Nb3W3Mo3Mn2Fe (Imm2)

This crystal was built from NbWCrMn (F-43m) by replacing Cr by Mo, then replacing 33.3% of the Mn by Fe in an ordered pattern.

How was it computed?
r2SCAN: meta-GGA DFT (our DFT code), gave the structure
PBEsol: plane-wave DFT (our DFT code), relaxed for itself
SevenNet-0: machine-learned potential, relaxed for itself

Computing times, on virtual CPUs of a shared AMD EPYC server
Method | k-points | One run
r2SCAN (our DFT code) | 8×8×8 | 4.4 min on 8 CPUs
PBEsol (our DFT code) | 8×8×8 | 3 min on 2 CPUs
TM (VASP) | 8×8×8 | not given
r2SCAN (our DFT code, second run) | 8×8×8 | 3.6 min on 2 CPUs
HSE06 (our DFT code) | 8×8×8 | 4.4 min on 16 CPUs
SevenNet-0 | n/a | under 1 s on 1 CPU
PBEsol+DMFT (w2dynamics) | 8×8×8 | not given
One run is the wall time to compute the 12-atom cell from scratch, at fixed geometry with those k-points, plus any analysis of its bands, orbitals and charges, which differs between methods. DMFT's k-points and times are for primitive cells, which can have fewer atoms, and one run covers its bands and all the iterations of its loop.

r2SCAN tends to overstate a metal's moments. The formation energy's elemental references include antiferromagnetic fcc Mn. Bulk Nb3W3Mo3Mn2Fe was computed with parallel spins. At its relaxed geometry under PBEsol, the lower of two antiparallel starts ends within 15 meV per magnetic atom, so the true order is left open. That test may not hold for r2SCAN, which finds much larger moments.

Where are the atoms?
The crystal is orthorhombic (Imm2). Its primitive cell in extended XYZ format, in Å:
12
Lattice="-3.112 0 -3.112 0 -6.226 0 -3.1093 -3.113 6.2213" pbc="T T T"
Mo -1.556 -1.558 -1.556
Mo -4.673 -7.782 1.561
Mo -1.548 -4.669 1.548
Fe -1.556 -4.674 -1.556
Mn -4.663 -4.669 1.551
Mn -1.558 -1.556 1.558
Nb 0 -0.013 0
Nb -3.104 -6.221 3.104
Nb -3.118 -3.108 0.006
W 0 -3.094 0
W -3.102 -3.119 3.102
W -3.12 -6.232 0.008

What does the calculation predict?
Property | Method and value
Formation energy (eV/atom) | PBEsol gives −0.018, SevenNet-0 gives −0.051
Spin moment per atom (μB) | PBEsol gives 0.06
Volume per atom (Å³) | PBEsol gives 14.67, SevenNet-0 gives 15.35
Bulk modulus (GPa) | SevenNet-0 gives 223

Dynamical mean-field theory (PBEsol+DMFT in w2dynamics; U = 6.6 eV and J = 0.82 eV on Fe d; U = 6 eV and J = 0.76 eV on Mn d; U = 3.2 eV and J = 0.53 eV on Mo d; U = 3 eV and J = 0.48 eV on Nb d) describes the paramagnet at 600 K. Such results depend on U and J. The paramagnet is a Fermi liquid. It has a mass enhancement of 1.5 and unscreened d moments of up to 0.9 μB.

What is known of its stability?
At 0 K, r2SCAN finds no imaginary vibration at the zone centre. In r2SCAN it is unstable against its elements.